Computed properties of WHfTa2S8 (Pmm2)

WHfTa2S8 was modelled from WMoRe2S8 (Pmm2; itself made from MoS2 by substitution) by replacing Mo by Hf, then replacing Re by Ta.

How was it computed?
The geometry is from PBE+D3(BJ) (VASP, 450 eV cutoff) under symmetry constraints.

Computing times, on virtual CPUs of a shared server
Method | k-points | One run
PBE+D3(BJ) (VASP) | 10×3×6 | 2.5 min on 6 CPUs
One run is the wall time to compute the 12-atom cell from scratch, at fixed geometry with those k-points, plus any analysis of its bands, orbitals and charges, which differs between methods.

The density of states is a broadened average over interpolated bands, and can be 20% or more from the value at the Fermi level itself. The orbitals' densities at the program's own Fermi level add up to more than the PBE+D3(BJ) density of states. Two such values in three are over 10% too low, and some by half. The formation energy's elemental references include the S8 molecule.

Where are the atoms?
The crystal is orthorhombic (Pmm2). Its primitive cell in POSCAR format:
WHfTa2S8
1.0
0 3.2926 0
0 0 12.014
5.7667 0 0
S Hf W Ta
8 1 1 2
Direct
0.5 0.3696 0.8331
0 0.128 0.6812
0.5 0.6304 0.8331
0 0.872 0.6812
0 0.3699 0.3337
0.5 0.1333 0.1551
0 0.6301 0.3337
0.5 0.8667 0.1551
0 0 0.3256
0.5 0 0.8371
0 0.5 0.6661
0.5 0.5 0.165

What does the calculation predict?
Property | PBE+D3(BJ)
Formation energy (eV/atom) | −1.133
Volume per atom (Å³) | 19.01
Density of states within 0.4 eV of E_F (states/eV per atom) | 0.55

It has no band gap in PBE+D3(BJ), and the states at the Fermi level are mainly Ta d, S p and W d.